Relaxed structures: SbBr3

A uniaxial stress strained SbBr3 along [100]. Positive strain is tensile. The atoms and the rest of the lattice relaxed, so that the only stress is the imposed one.

SbBr3 (C2/m), relaxed in PBEsol+D3(BJ) (Quantum ESPRESSO):
{"group": "C2/m", "cell": {"a": 6.825, "b": 11.844, "c": 6.572, "beta": 110.06}, "sites": [["Br", "4i", 0.2492, 0.5, 0.7309], ["Br", "8j", 0.2486, 0.1667, 0.7391], ["Sb", "4g", 0, 0.1664, 0]]}

SbBr3 (C2/m), relaxed in r2SCAN+D4 (VASP):
{"group": "C2/m", "cell": {"a": 7.002, "b": 12.13, "c": 6.849, "beta": 109.79}, "sites": [["Br", "4i", 0.2386, 0, 0.2571], ["Br", "8j", 0.2461, 0.1716, 0.7488], ["Sb", "4g", 0, 0.1664, 0]]}

SbBr3 (C2/m), -0.8% uniaxial strain along [100], relaxed in PBE+D3(BJ) (VASP):
{"group": "C2/m", "cell": {"a": 6.923, "b": 12.133, "c": 6.809, "beta": 109.48}, "sites": [["Br", "4i", 0.2429, 0, 0.2595], ["Br", "8j", 0.2497, 0.1701, 0.7461], ["Sb", "4g", 0, 0.1659, 0]]}

SbBr3 (C2/m), -0.8% uniaxial strain along [100], relaxed in r2SCAN+D4 (VASP):
{"group": "C2/m", "cell": {"a": 6.946, "b": 12.162, "c": 6.848, "beta": 109.56}, "sites": [["Br", "4i", 0.2394, 0, 0.2572], ["Br", "8j", 0.2481, 0.1718, 0.7486], ["Sb", "4g", 0, 0.1659, 0]]}

SbBr3 (C2/m), -1.6% uniaxial strain along [100], relaxed in PBE+D3(BJ) (VASP):
{"group": "C2/m", "cell": {"a": 6.868, "b": 12.173, "c": 6.809, "beta": 109.26}, "sites": [["Br", "4i", 0.2435, 0, 0.2596], ["Br", "8j", 0.2483, 0.3295, 0.2541], ["Sb", "4g", 0, 0.1653, 0]]}

SbBr3 (C2/m), -1.6% uniaxial strain along [100], relaxed in r2SCAN+D4 (VASP):
{"group": "C2/m", "cell": {"a": 6.89, "b": 12.203, "c": 6.844, "beta": 109.26}, "sites": [["Br", "4i", 0.2396, 0, 0.2574], ["Br", "8j", 0.2492, 0.3279, 0.2514], ["Sb", "4g", 0, 0.1653, 0]]}

SbBr3 (C2/m), -2.4% uniaxial strain along [100], relaxed in PBE+D3(BJ) (VASP):
{"group": "C2/m", "cell": {"a": 6.812, "b": 12.214, "c": 6.811, "beta": 109.05}, "sites": [["Br", "4i", 0.2439, 0, 0.2598], ["Br", "8j", 0.2463, 0.3291, 0.2542], ["Sb", "4g", 0, 0.1647, 0]]}

SbBr3 (C2/m), -2.4% uniaxial strain along [100], relaxed in PBEsol+D3(BJ) (Quantum ESPRESSO):
{"group": "C2/m", "cell": {"a": 6.664, "b": 11.965, "c": 6.578, "beta": 109.32}, "sites": [["Br", "4i", 0.2488, 0.5, 0.7302], ["Br", "8j", 0.2448, 0.3321, 0.2612], ["Sb", "4g", 0, 0.1646, 0]]}

SbBr3 (C2/m), -2.4% uniaxial strain along [100], relaxed in r2SCAN+D4 (VASP):
{"group": "C2/m", "cell": {"a": 6.834, "b": 12.249, "c": 6.841, "beta": 108.98}, "sites": [["Br", "4i", 0.2397, 0, 0.2578], ["Br", "8j", 0.2467, 0.3276, 0.2514], ["Sb", "4g", 0, 0.1646, 0]]}

SbBr3 (C2/m), -2.4% uniaxial strain along [100], other dimensions held, relaxed in PBE+D3(BJ) (VASP):
{"group": "C2/m", "cell": {"a": 6.812, "b": 12.097, "c": 6.79, "beta": 109.25}, "sites": [["Br", "4i", 0.2467, 0, 0.2612], ["Br", "8j", 0.2476, 0.3307, 0.2555], ["Sb", "4g", 0, 0.1652, 0]]}

SbBr3 (C2/m), -2.4% uniaxial strain along [100], other dimensions held, relaxed in r2SCAN+D4 (VASP):
{"group": "C2/m", "cell": {"a": 6.834, "b": 12.13, "c": 6.829, "beta": 109.34}, "sites": [["Br", "4i", 0.2432, 0, 0.2591], ["Br", "8j", 0.2488, 0.3291, 0.2528], ["Sb", "4g", 0, 0.1652, 0]]}
